Relaxed structures: Ge3Si3N8

One point defect at a time was put into Ge3Si3N8: N vacancy (next to 1 Ge and 2 Si); Ge vacancy. The perfect cell has 28 atoms. Its lattice was held, and the atoms relaxed.

A neutral N vacancy (next to 1 Ge and 2 Si) in Ge3Si3N8 (R3), 28-atom cell, spin-polarized, relaxed in PBEsol (Quantum ESPRESSO):
27
Lattice="4.6886 -2.707 3.8386 -4.6886 -2.707 3.8386 0 -5.4139 -3.8386" pbc="T T T"
Si 0.589 -7.097 -1.451
Si -1.747 -5.088 -1.424
N -0.012 -5.429 -1.278
Si 1.109 -4.073 -1.314
Ge -0.42 -1.932 -0.629
Ge -2.972 -7.742 -0.463
Ge 3.509 -6.832 -0.486
N 0.341 -7.955 0.065
N -2.398 -4.381 0.052
N 2.111 -3.86 0.099
N -2.473 -7.011 1.179
N 2.729 -6.609 1.166
N -0.266 -2.52 1.168
Ge -0.617 -7.123 1.437
Ge 1.778 -5.055 1.481
Ge -1.21 -4.05 1.451
N -0.01 -5.419 1.562
N 2.062 -9.249 1.996
N 2.3 -1.675 1.97
N -0.263 -7.954 3.038
N -2.163 -3.966 3.033
N 2.378 -4.371 3.057
Si 0.56 -6.999 4.245
Si -1.755 -5.064 4.323
Si 1.217 -4.021 4.302
N 0.003 -5.316 4.381
N -0.014 -5.52 7.293
